Sn3Ge6C (R3m)

The starting structure is that of Ge (Fd-3m), with 1/10 of the Ge replaced by C and 3/10 of the Ge replaced by Sn in one ordered arrangement.

Method
PBEsol: plane-wave DFT (VASP), gave the structure
PET-OMAD-S: machine-learned potential, relaxed for itself

Computing times, on virtual CPUs of a shared AMD EPYC server
Method | k-points | One run
PBEsol (VASP) | 9×9×9 | 3.9 min on 8 CPUs
r2SCAN (VASP) | 9×9×9 | 5.4 min on 12 CPUs
PET-OMAD-S | n/a | under 1 s on 1 CPU
One run is the wall time to compute the 10-atom cell from scratch, at fixed geometry with those k-points, plus any analysis of its bands, orbitals and charges, which differs between methods.

A machine-learned potential finds that this structure, once disturbed, distorts and gains at least 139 meV per atom. The formation energy's elemental references include diamond-cubic C. The density of states is a broadened average over interpolated bands, and can be 20% or more from the value at the Fermi level itself.

Structure
Trigonal, R3m (No. 160, hexagonal axes), with a = 4.034 Å, c = 50.972 Å
C 3a (0, 0, 0.0038)
Ge 3a (0, 0, 0.3462), 3a (0, 0, 0.3945), 3a (0, 0, 0.8005), 3a (0, 0, 0.1499), 3a (0, 0, 0.1983), 3a (0, 0, 0.5476)
Sn 3a (0, 0, 0.7485), 3a (0, 0, 0.5992), 3a (0, 0, 0.9614)

Properties
Property | Method and value
Formation energy (eV/atom) | PBEsol gives 0.413, PET-OMAD-S gives 0.404
Volume per atom (Å³) | PBEsol gives 23.94, PET-OMAD-S gives 23.74
Bulk modulus (GPa) | PET-OMAD-S gives 56
Density of states at E_F (states/eV per atom) | PBEsol gives 0.25

It has no band gap in PBEsol, and the states at the Fermi level are mainly Sn p and Ge p.

Stability
At 0 K, PET-OMAD-S finds it unstable, with imaginary vibration in a supercell of 40 atoms (down to 85i cm⁻¹). In PBEsol it is unstable against its elements.